Triclinic Cd2Be4Se3S3 from first principles

Cd2Be4Se3S3 was derived from CdHg2Se3 (Cc) by replacing 50% of the Se by S in an ordered pattern, then replacing Hg by Be.

Method
Structure relaxed by r2SCAN in the program VASP. Also run on that structure: the hybrid HSE06 (VASP). Relaxed separately: PBEsol (GPAW) and the machine-learned potential PET-OMAD-S.

Computing times, on virtual CPUs of a shared Intel Xeon server
Method | k-points | One run
r2SCAN (VASP) | 5×5×4 | not given
r2SCAN (GPAW) | 5×5×4 | 8.7 min on 8 CPUs
PBEsol (GPAW) | 5×5×4 | 5.3 min on 2 CPUs
mBJ (VASP) | 5×5×4 | not given
HSE06 (VASP) | 3×3×2 | not given
M06-SX (VASP) | 3×3×2 | not given
PET-OMAD-S | n/a | under 1 s on 1 CPU
One run is the wall time to compute the 12-atom cell from scratch, at fixed geometry with those k-points, plus any analysis of its bands, orbitals and charges, which differs between methods.

The formation energy's elemental references include the S8 molecule.

Structure
The crystal is triclinic (P1). Its primitive cell in POSCAR format:
Cd2Be4Se3S3
1.0
-3.2508 -0.0617 5.6792
-3.2994 -0.0537 -5.7089
2.0727 -6.041 0.0142
S Se Cd Be
3 3 2 4
Direct
0.9959 0.8431 0.1384
0.8386 0.998 0.6386
0.6289 0.0772 0.1338
0.2417 0.4569 0.0951
0.4561 0.2383 0.5966
0.0763 0.6286 0.6325
0.4288 0.6021 0.5191
0.6088 0.4209 0.022
0.9108 0.0776 0.996
0.0739 0.9208 0.4917
0.754 0.2216 0.4891
0.2422 0.7706 0.0071

Stability
At 0 K, PET-OMAD-S finds no imaginary vibration at the zone centre.

Properties
Property | Method and value
Band gap (eV) | r2SCAN gives 3.09, HSE06 gives 3.56, PBEsol gives 2.52
Formation energy (eV/atom) | r2SCAN gives −0.917, PBEsol gives −0.788, PET-OMAD-S gives −0.791
Volume per atom (Å³) | r2SCAN gives 18.89, PBEsol gives 18.48, PET-OMAD-S gives 18.43
Bulk modulus (GPa) | PET-OMAD-S gives 72
Harmonic-mean hole mass (m_e) | r2SCAN gives 0.54, PBEsol gives 0.43

In r2SCAN the gap is direct; the valence edge is mainly Se p and S p.